Relaxed structures: TiC

In TiC, one Ti atom in 16 was replaced by Rh, Gd or Lu. All runs used one cell of 32 atoms, in which the atoms and the lattice relaxed.

Rh substituting for Ti in TiC (Fm-3m), 1 in 16, relaxed in PBEsol:
{"group": "Im-3m", "cell": {"a": 8.581}, "sites": [["C", "8c", 0.25, 0.25, 0.25], ["C", "12d", 0, 0.25, 0.5], ["C", "12e", 0, 0, 0.2527], ["Rh", "2a", 0, 0, 0], ["Ti", "6b", 0, 0, 0.5], ["Ti", "24h", 0, 0.2494, 0.2494]]}

Rh substituting for Ti in TiC (Fm-3m), 1 in 16, relaxed in r2SCAN:
{"group": "Im-3m", "cell": {"a": 8.65}, "sites": [["C", "8c", 0.25, 0.25, 0.25], ["C", "12d", 0, 0.25, 0.5], ["C", "12e", 0, 0, 0.2532], ["Rh", "2a", 0, 0, 0], ["Ti", "6b", 0, 0, 0.5], ["Ti", "24h", 0, 0.2493, 0.2493]]}

Gd substituting for Ti in TiC (Fm-3m), 1 in 16, spin-polarized, relaxed in PBEsol:
{"group": "Im-3m", "cell": {"a": 8.683}, "sites": [["C", "8c", 0.25, 0.25, 0.25], ["C", "12d", 0, 0.25, 0.5], ["C", "12e", 0, 0, 0.2617], ["Gd", "2a", 0, 0, 0], ["Ti", "6b", 0, 0, 0.5], ["Ti", "24h", 0, 0.2525, 0.2525]]}

Gd substituting for Ti in TiC (Fm-3m), 1 in 16, spin-polarized, relaxed in r2SCAN:
{"group": "Im-3m", "cell": {"a": 8.759}, "sites": [["C", "8c", 0.25, 0.25, 0.25], ["C", "12d", 0, 0.25, 0.5], ["C", "12e", 0, 0, 0.2625], ["Gd", "2a", 0, 0, 0], ["Ti", "6b", 0, 0, 0.5], ["Ti", "24h", 0, 0.2526, 0.2526]]}

Lu substituting for Ti in TiC (Fm-3m), 1 in 16, relaxed in PBEsol:
{"group": "Im-3m", "cell": {"a": 8.65}, "sites": [["C", "8c", 0.25, 0.25, 0.25], ["C", "12d", 0, 0.25, 0.5], ["C", "12e", 0, 0, 0.2585], ["Lu", "2a", 0, 0, 0], ["Ti", "6b", 0, 0, 0.5], ["Ti", "24h", 0, 0.2515, 0.2515]]}

Lu substituting for Ti in TiC (Fm-3m), 1 in 16, relaxed in r2SCAN:
{"group": "Im-3m", "cell": {"a": 8.722}, "sites": [["C", "8c", 0.25, 0.25, 0.25], ["C", "12d", 0, 0.25, 0.5], ["C", "12e", 0, 0, 0.2588], ["Lu", "2a", 0, 0, 0], ["Ti", "6b", 0, 0, 0.5], ["Ti", "24h", 0, 0.2515, 0.2515]]}
